Relaxed structures: ScWCr4

The amount of Mo in ScWCr4 was varied, by putting it in place of one W atom in cells of 48 and 24 atoms. In each cell the atoms and the lattice relaxed.

ScWCr4 (F-43m), relaxed in PBEsol (our DFT code):
{"group": "F-43m", "cell": {"a": 6.842}, "sites": [["Cr", "16e", 0.1247, 0.1247, 0.6247], ["Sc", "4a", 0, 0, 0], ["W", "4c", 0.25, 0.25, 0.25]]}

ScWCr4 (F-43m), relaxed in vdW-DF3-opt2 (Quantum ESPRESSO):
{"group": "F-43m", "cell": {"a": 6.872}, "sites": [["Cr", "16e", 0.1247, 0.1247, 0.6247], ["Sc", "4a", 0, 0, 0], ["W", "4c", 0.25, 0.25, 0.25]]}

ScWCr4 (F-43m), relaxed in HSE06 (our DFT code):
{"group": "F-43m", "cell": {"a": 6.845}, "sites": [["Cr", "16e", 0.1246, 0.1246, 0.6246], ["Sc", "4a", 0, 0, 0], ["W", "4c", 0.25, 0.25, 0.25]]}

Mo substituting for W in ScWCr4 (F-43m), 12.5% Mo, relaxed in r2SCAN (our DFT code):
{"group": "F-43m", "cell": {"a": 13.772}, "sites": [["Cr", "16e", 0.0626, 0.0626, 0.9374], ["Cr", "16e", 0.0626, 0.0626, 0.4374], ["Cr", "48h", 0.0624, 0.1872, 0.8128], ["Cr", "48h", 0.0626, 0.1873, 0.3127], ["Mo", "4d", 0.25, 0.25, 0.75], ["Sc", "16e", 0.125, 0.125, 0.125], ["Sc", "16e", 0.1252, 0.1252, 0.6252], ["W", "4c", 0.25, 0.25, 0.25], ["W", "24f", 0, 0, 0.2501]]}

Mo substituting for W in ScWCr4 (F-43m), 12.5% Mo, relaxed in PBEsol (our DFT code):
{"group": "F-43m", "cell": {"a": 13.687}, "sites": [["Cr", "16e", 0.0626, 0.0626, 0.9374], ["Cr", "16e", 0.0626, 0.0626, 0.4374], ["Cr", "48h", 0.0624, 0.1872, 0.8128], ["Cr", "48h", 0.0626, 0.1873, 0.3127], ["Mo", "4d", 0.25, 0.25, 0.75], ["Sc", "16e", 0.125, 0.125, 0.125], ["Sc", "16e", 0.1252, 0.1252, 0.6252], ["W", "4c", 0.25, 0.25, 0.25], ["W", "24f", 0, 0, 0.2501]]}

Mo substituting for W in ScWCr4 (F-43m), 12.5% Mo, relaxed in HSE06 (our DFT code):
{"group": "F-43m", "cell": {"a": 13.695}, "sites": [["Cr", "16e", 0.0626, 0.0626, 0.4374], ["Cr", "16e", 0.0626, 0.0626, 0.9374], ["Cr", "48h", 0.0625, 0.1872, 0.8128], ["Cr", "48h", 0.0626, 0.1874, 0.3126], ["Mo", "4d", 0.25, 0.25, 0.75], ["Sc", "16e", 0.125, 0.125, 0.125], ["Sc", "16e", 0.1252, 0.1252, 0.6252], ["W", "4c", 0.25, 0.25, 0.25], ["W", "24f", 0, 0, 0.2501]]}

Mo substituting for W in ScWCr4 (F-43m), 25% Mo, relaxed in r2SCAN (our DFT code):
{"group": "P-43m", "cell": {"a": 6.885}, "sites": [["Cr", "4e", 0.1252, 0.1252, 0.1252], ["Cr", "12i", 0.1247, 0.3743, 0.3743], ["Mo", "1b", 0.5, 0.5, 0.5], ["Sc", "4e", 0.2504, 0.2504, 0.7496], ["W", "3d", 0, 0, 0.5]]}

Mo substituting for W in ScWCr4 (F-43m), 25% Mo, relaxed in PBEsol (our DFT code):
{"group": "P-43m", "cell": {"a": 6.843}, "sites": [["Cr", "4e", 0.1252, 0.1252, 0.1252], ["Cr", "12i", 0.1247, 0.3743, 0.3743], ["Mo", "1b", 0.5, 0.5, 0.5], ["Sc", "4e", 0.2505, 0.2505, 0.7495], ["W", "3d", 0, 0, 0.5]]}

Mo substituting for W in ScWCr4 (F-43m), 25% Mo, relaxed in vdW-DF3-opt2 (Quantum ESPRESSO):
{"group": "P-43m", "cell": {"a": 6.873}, "sites": [["Cr", "4e", 0.1251, 0.1251, 0.1251], ["Cr", "12i", 0.1247, 0.3743, 0.3743], ["Mo", "1b", 0.5, 0.5, 0.5], ["Sc", "4e", 0.2505, 0.2505, 0.7495], ["W", "3d", 0, 0, 0.5]]}

Mo substituting for W in ScWCr4 (F-43m), 25% Mo, relaxed in HSE06 (our DFT code):
{"group": "P-43m", "cell": {"a": 6.846}, "sites": [["Cr", "4e", 0.1252, 0.1252, 0.1252], ["Cr", "12i", 0.1248, 0.3743, 0.3743], ["Mo", "1b", 0.5, 0.5, 0.5], ["Sc", "4e", 0.2505, 0.2505, 0.7495], ["W", "3d", 0, 0, 0.5]]}
